CoRuNi2 (P21/m)

CoRuNi2 was built from CoNi (P4/nmm) by making a 2 + 2 superlattice of Co and Ru (100) planes ({110} on the underlying cubic axes).

Method
Structure relaxed by r2SCAN in the program VASP. Relaxed separately: PBEsol (VASP) and the machine-learned potential MACE-MPA-0.

Computing times, on virtual CPUs of a shared Intel Xeon server
Method | k-points | One run
r2SCAN (VASP) | 16×8×6 | not given
PBEsol (VASP) | 16×8×6 | not given
MACE-MPA-0 | n/a | under 1 s on 1 CPU
PBEsol+DMFT (w2dynamics) | 14×8×6 | 15 min on 16 CPUs
One run is the wall time to compute the 8-atom cell from scratch, at fixed geometry with those k-points, plus any analysis of its bands, orbitals and charges, which differs between methods. DMFT's k-points and times are for primitive cells, which can have fewer atoms, and one run covers its bands and all the iterations of its loop.

r2SCAN tends to overstate a metal's moments. Bulk CoRuNi2 (2 + 2 superlattice) was computed with parallel spins. At its relaxed geometry under PBEsol, one antiparallel start ends about 30 meV per magnetic atom higher, and no other order was tried. That test may not hold for r2SCAN, which finds much larger moments.

Structure
The crystal is monoclinic (P21/m). Its primitive cell in extended XYZ format, in Å:
8
Lattice="-2.5749 0 0 0 -0.0044 -5.1134 0 -7.0484 -0.007" pbc="T T T"
Ru 0 -0.931 -3.842
Ru -1.287 -6.123 -2.557
Co 0 -0.924 -1.247
Co -1.287 -6.126 -0.038
Ni 0 -4.37 -3.874
Ni 0 -4.372 -1.249
Ni -1.287 -2.677 -0.037
Ni -1.287 -2.684 -2.525

Stability
At 0 K, MACE-MPA-0 finds no imaginary vibration in a supercell of 64 atoms. In r2SCAN it is unstable against its elements.

Properties
Property | Method and value
Formation energy (eV/atom) | r2SCAN gives 0.120, PBEsol gives 0.104, MACE-MPA-0 gives 0.104
Spin moment per atom (μB) | r2SCAN gives 1.04, PBEsol gives 0.48
Volume per atom (Å³) | r2SCAN gives 11.60, PBEsol gives 11.17, MACE-MPA-0 gives 11.86
Bulk modulus (GPa) | MACE-MPA-0 gives 222

It has no band gap in r2SCAN, and the states at the Fermi level are mainly Ni d, Ru d and Co d. Dynamical mean-field theory (PBEsol+DMFT in w2dynamics; U = 7.3 eV and J = 0.88 eV on Co d; U = 8.5 eV and J = 0.93 eV on Ni d; U = 4.7 eV and J = 0.62 eV on Ru d) describes the paramagnet at 600 K. Such results depend on U and J. The paramagnet is a Fermi liquid. It has a mass enhancement of 1.9 and unscreened d moments of up to 0.8 μB.